Relaxed structures: SrAlGeH

Films of SrAlGeH with (11-20) faces were cut to different thicknesses. Each has the bulk's composition, and bare surfaces. Indices refer to the conventional cell of the ordered crystal (P3m1). The in-plane lattice was held at the bulk's, and all atoms relaxed.

The (11-20) surface of SrAlGeH (P3m1), 4.2 Å film, relaxed in PBEsol (VASP):
8
Lattice="4.8395 0 0 0 7.3299 0 0 0 15.1197" pbc="T T F"
H 3.656 3.15 5.291
Sr 0.162 1.271 6.39
Al 2.78 3.892 6.524
Ge 2.455 6.347 6.522
Al 2.78 0.227 8.596
Ge 2.455 2.683 8.598
Sr 0.162 4.936 8.729
H 3.656 6.815 9.829

The (11-20) surface of SrAlGeH (P3m1), 6.4 Å film, relaxed in PBEsol (VASP):
12
Lattice="4.8395 0 0 0 7.3299 0 0 0 17.2395" pbc="T T F"
H 3.203 2.88 5.39
Ge 2.512 6.361 6.308
Sr 0.11 1.173 6.466
Al 2.735 3.968 6.566
Al 2.719 0.015 8.62
H 4.569 0.171 8.62
Ge 2.453 2.572 8.62
Sr 0.3 5.127 8.62
Al 2.735 3.968 10.674
Sr 0.11 1.173 10.774
Ge 2.512 6.361 10.931
H 3.203 2.88 11.849

The (11-20) surface of SrAlGeH (P3m1), 8.5 Å film, relaxed in PBEsol (VASP):
16
Lattice="4.8395 0 0 0 7.3299 0 0 0 19.3592" pbc="T T F"
H 3.374 2.964 5.321
Ge 2.398 6.322 6.369
Sr 0.004 1.086 6.467
Al 2.728 3.943 6.506
Ge 2.336 2.535 8.486
Al 2.64 0.014 8.631
H 4.451 0.085 8.672
Sr 0.177 5.04 8.69
Sr 0.177 1.375 10.669
Al 2.64 3.679 10.728
H 4.451 3.75 10.687
Ge 2.336 6.2 10.873
Al 2.728 0.278 12.853
Sr 0.004 4.751 12.892
Ge 2.398 2.657 12.99
H 3.374 6.629 14.039
